Crystal record: Bi2Sc2S3Te3 (Cm)

Bi2Sc2S3Te3 was modelled from Bi2Sb2S3Te3 (Cm; itself made from BiSbTe3 by substitution) by replacing Sb by Sc.

How was it computed?
We optimised the atoms and lattice with plane-wave PBE+D3(BJ) in VASP, keeping the symmetry. We then ran the hybrid HSE06 (VASP) on the result. For comparison we relaxed it with the machine-learned potential PET-OMat-S+D3(BJ).

Computing times, on virtual CPUs of a shared server
Method | k-points | One run
PBE+D3(BJ) (VASP) | 6×4×6 | 4.2 min on 2 CPUs
r2SCAN+rVV10 (VASP) | 6×4×6 | 8.8 min on 2 CPUs
HSE06 (VASP) | 3×2×3 | 5.9 min on 4 CPUs
PET-OMat-S+D3(BJ) | n/a | under 1 s on 1 CPU
One run is the wall time to compute the 10-atom cell from scratch, at fixed geometry with those k-points, plus any analysis of its bands, orbitals and charges, which differs between methods.

The HSE06 k-mesh misses a band edge, which was reached by a step of 0.15 eV along the PBE+D3(BJ) bands. Spin-orbit coupling is left out of the properties listed below, though the crystal holds Bi and Te. The formation energy's elemental references include the S8 molecule.

Where are the atoms?
The crystal is monoclinic (Cm). Its primitive cell in extended XYZ format, in Å:
10
Lattice="0 4.015 0 -0.9584 0 6.8124 9.8687 -2.0075 -0.1962" pbc="T T T"
S -0.531 0 6.798
S 6.281 0 0.496
S 2.652 0 2.664
Sc 1.739 2.008 1.345
Sc 1.3 0 4.821
Te -0.356 2.008 3.428
Te 5.535 2.008 3.882
Te 2.787 2.008 6.155
Bi 7.586 2.008 1.736
Bi 7.21 0 5.359

What is known of its stability?
At 0 K, local-orbital optB88-vdW in the program CP2K finds no imaginary vibration at the zone centre.

What does the calculation predict?
Band gap (eV): PBE+D3(BJ) gives 0.81, HSE06 gives 1.22
Formation energy (eV/atom): PBE+D3(BJ) gives −0.916, PET-OMat-S+D3(BJ) gives −0.918
Volume per atom (Å³): PBE+D3(BJ) gives 26.92, PET-OMat-S+D3(BJ) gives 26.83
Bulk modulus (GPa): PET-OMat-S+D3(BJ) gives 37

In PBE+D3(BJ) the gap is indirect; the valence edge is mainly S p and Te p; the conduction edge is mainly Bi p and S p.